Relaxed structures: Ti2Ir2Co2ZnGa

In Ti2Ir2Co2ZnGa, one Ti atom in 8 (site 2 of 2) was replaced by Mg, Sc or Hf. All runs used one cell of 32 atoms, in which the atoms and the lattice relaxed.

Ti2Ir2Co2ZnGa (P-4m2), spin-polarized, relaxed in PBEsol:
{"group": "P-4m2", "cell": {"a": 4.207, "c": 5.906}, "sites": [["Co", "2g", 0, 0.5, 0.2498], ["Ga", "1d", 0, 0, 0.5], ["Ir", "2g", 0, 0.5, 0.7485], ["Ti", "1a", 0, 0, 0], ["Ti", "1c", 0.5, 0.5, 0.5], ["Zn", "1b", 0.5, 0.5, 0]]}

Mg substituting for Ti (site 2 of 2) in Ti2Ir2Co2ZnGa (P-4m2), 1 in 8, spin-polarized, relaxed in PBEsol:
{"group": "I-4m2", "cell": {"a": 8.391, "c": 11.855}, "sites": [["Co", "8i", 0, 0.2459, 0.3767], ["Co", "8i", 0, 0.2516, 0.8742], ["Ga", "8h", 0.2487, 0.2513, 0.25], ["Ir", "8i", 0, 0.2467, 0.1243], ["Ir", "8i", 0, 0.2508, 0.6259], ["Mg", "2c", 0, 0.5, 0.25], ["Ti", "2d", 0, 0.5, 0.75], ["Ti", "4e", 0, 0, 0.2505], ["Ti", "8g", 0.2496, 0.2496, 0.5], ["Zn", "2a", 0, 0, 0], ["Zn", "2b", 0, 0, 0.5], ["Zn", "4f", 0, 0.5, 0.0015]]}

Mg substituting for Ti (site 2 of 2) in Ti2Ir2Co2ZnGa (P-4m2), 1 in 8, spin-polarized, relaxed in r2SCAN (doubtful):
{"group": "I-4m2", "cell": {"a": 8.458, "c": 11.955}, "sites": [["Co", "8i", 0, 0.2467, 0.3768], ["Co", "8i", 0, 0.2517, 0.8745], ["Ga", "8h", 0.2486, 0.2514, 0.25], ["Ir", "8i", 0, 0.2463, 0.1245], ["Ir", "8i", 0, 0.2508, 0.6263], ["Mg", "2c", 0, 0.5, 0.25], ["Ti", "2d", 0, 0.5, 0.75], ["Ti", "4e", 0, 0, 0.2502], ["Ti", "8g", 0.2499, 0.2499, 0.5], ["Zn", "2a", 0, 0, 0], ["Zn", "2b", 0, 0, 0.5], ["Zn", "4f", 0, 0.5, 0.0016]]}

Sc substituting for Ti (site 2 of 2) in Ti2Ir2Co2ZnGa (P-4m2), 1 in 8, spin-polarized, relaxed in PBEsol:
{"group": "I-4m2", "cell": {"a": 8.426, "c": 11.857}, "sites": [["Co", "8i", 0, 0.2446, 0.3775], ["Co", "8i", 0, 0.251, 0.8745], ["Ga", "8h", 0.2495, 0.2505, 0.25], ["Ir", "8i", 0, 0.2448, 0.1234], ["Ir", "8i", 0, 0.2504, 0.6258], ["Sc", "2c", 0, 0.5, 0.25], ["Ti", "2d", 0, 0.5, 0.75], ["Ti", "4e", 0, 0, 0.2507], ["Ti", "8g", 0.2495, 0.2495, 0.5], ["Zn", "2a", 0, 0, 0], ["Zn", "2b", 0, 0, 0.5], ["Zn", "4f", 0, 0.5, 0.0008]]}

Sc substituting for Ti (site 2 of 2) in Ti2Ir2Co2ZnGa (P-4m2), 1 in 8, spin-polarized, relaxed in r2SCAN (doubtful):
{"group": "I-4m2", "cell": {"a": 8.501, "c": 11.944}, "sites": [["Co", "8i", 0, 0.2448, 0.3778], ["Co", "8i", 0, 0.2509, 0.8749], ["Ga", "8h", 0.2496, 0.2504, 0.25], ["Ir", "8i", 0, 0.2445, 0.1236], ["Ir", "8i", 0, 0.2503, 0.6261], ["Sc", "2c", 0, 0.5, 0.25], ["Ti", "2d", 0, 0.5, 0.75], ["Ti", "4e", 0, 0, 0.2504], ["Ti", "8g", 0.2497, 0.2497, 0.5], ["Zn", "2a", 0, 0, 0], ["Zn", "2b", 0, 0, 0.5], ["Zn", "4f", 0, 0.5, 0.0007]]}

Hf substituting for Ti (site 2 of 2) in Ti2Ir2Co2ZnGa (P-4m2), 1 in 8, spin-polarized, relaxed in PBEsol:
{"group": "I-4m2", "cell": {"a": 8.46, "c": 11.834}, "sites": [["Co", "8i", 0, 0.2448, 0.3774], ["Co", "8i", 0, 0.2502, 0.875], ["Ga", "8h", 0.2489, 0.2511, 0.75], ["Hf", "2c", 0, 0.5, 0.25], ["Ir", "8i", 0, 0.2447, 0.1234], ["Ir", "8i", 0, 0.25, 0.6256], ["Ti", "2d", 0, 0.5, 0.75], ["Ti", "4e", 0, 0, 0.2508], ["Ti", "8g", 0.2495, 0.2495, 0.5], ["Zn", "2a", 0, 0, 0], ["Zn", "2b", 0, 0, 0.5], ["Zn", "4f", 0, 0.5, 0.5003]]}

Hf substituting for Ti (site 2 of 2) in Ti2Ir2Co2ZnGa (P-4m2), 1 in 8, spin-polarized, relaxed in r2SCAN:
{"group": "I-4m2", "cell": {"a": 8.517, "c": 11.966}, "sites": [["Co", "8i", 0, 0.245, 0.3778], ["Co", "8i", 0, 0.2501, 0.8754], ["Ga", "8h", 0.2489, 0.2511, 0.75], ["Hf", "2c", 0, 0.5, 0.25], ["Ir", "8i", 0, 0.2448, 0.1238], ["Ir", "8i", 0, 0.2499, 0.626], ["Ti", "2d", 0, 0.5, 0.75], ["Ti", "4e", 0, 0, 0.2506], ["Ti", "8g", 0.2497, 0.2497, 0.5], ["Zn", "2a", 0, 0, 0], ["Zn", "2b", 0, 0, 0.5], ["Zn", "4f", 0, 0.5, 0.5004]]}
